Tetragonal GdScCu2O2Te2 from first principles

GdScCu2O2Te2 was built from YScCu2O2Se2 (P4mm) by replacing Se by Te, then replacing Y by Gd.

Method
Structure relaxed by PBEsol in our DFT code. Relaxed separately: the hybrid HSE06 (our DFT code) and the machine-learned potential MACE-MPA-0.

Computing times, on virtual CPUs of a shared AMD EPYC server
Method | k-points | One run
PBEsol (our DFT code) | 10×10×4 | 2.5 min on 1 CPU
r2SCAN (our DFT code) | 10×10×4 | 2 min on 2 CPUs
TASK (VASP) | 10×10×4 | not given
HSE06 (our DFT code) | 10×10×4 | 3.3 min on 16 CPUs
MACE-MPA-0 | n/a | under 1 s on 1 CPU
One run is the wall time to compute the 8-atom cell from scratch, at fixed geometry with those k-points, plus any analysis of its bands, orbitals and charges, which differs between methods.

Spin-orbit coupling is left out of the properties listed below, though the crystal holds Te. PBEsol: Without U the 4f levels lie too near the Fermi level. HSE06: An open 4f shell can settle in one of several states, which need not be the lowest. Bulk GdScCu2O2Te2 was computed with parallel spins. At its relaxed geometry under PBEsol, the lower of two antiparallel starts ends within 15 meV per magnetic atom, so the true order is left open.

Properties
Method | Band gap (eV) | Formation energy (eV/atom) | Spin moment per atom (μB) | Volume per atom (Å³)
PBEsol | 0.48 | −1.771 | 0.88 | 17.33
HSE06 | 1.16 | −1.900 | 0.88 | 18.02
MACE-MPA-0 | n/a | −1.804 | n/a | 18.29

In PBEsol the valence edge is mainly Te p; the conduction edge is mainly Sc d.

Stability
At 0 K, PBEsol finds no imaginary vibration at the zone centre, though r2SCAN in our DFT code finds almost no stiffness against one strain.

Structure
data_GdScCu2O2Te2
_symmetry_space_group_name_H-M 'P4mm'
_symmetry_Int_Tables_number 99
_cell_length_a 3.869
_cell_length_b 3.869
_cell_length_c 9.26
_cell_angle_alpha 90
_cell_angle_beta 90
_cell_angle_gamma 90
loop_
_atom_site_label
_atom_site_fract_x
_atom_site_fract_y
_atom_site_fract_z
O1 0 0.5 0.8592
Sc1 0.5 0.5 0.7658
Cu1 0 0.5 0.3721
Te1 0 0 0.5625
Te2 0.5 0.5 0.18
Gd1 0 0 0.9876